Relaxed structures: Ba3In2O6

In Ba3In2O6, every In atom was replaced by Sc, Y, Au or Bi. Each began in the structure of Ba3In2O6, and the atoms and the lattice relaxed within its symmetry.

Ba3Bi2O6 (I4/mmm), unstable to distortion according to a learned potential, relaxed in PBEsol (doubtful):
{"group": "I4/mmm", "cell": {"a": 4.55, "c": 20.135}, "sites": [["Ba", "2b", 0, 0, 0.5], ["Ba", "4e", 0, 0, 0.3195], ["Bi", "4e", 0, 0, 0.0929], ["O", "4e", 0, 0, 0.1972], ["O", "8g", 0, 0.5, 0.0918]]}

Ba3Bi2O6 (I4/mmm), held on the lattice of Ba3In2O6, relaxed in PBEsol (doubtful):
{"group": "I4/mmm", "cell": {"a": 4.186, "c": 21.417}, "sites": [["Ba", "2b", 0, 0, 0.5], ["Ba", "4e", 0, 0, 0.3175], ["Bi", "4e", 0, 0, 0.103], ["O", "4e", 0, 0, 0.2076], ["O", "8g", 0, 0.5, 0.0766]]}
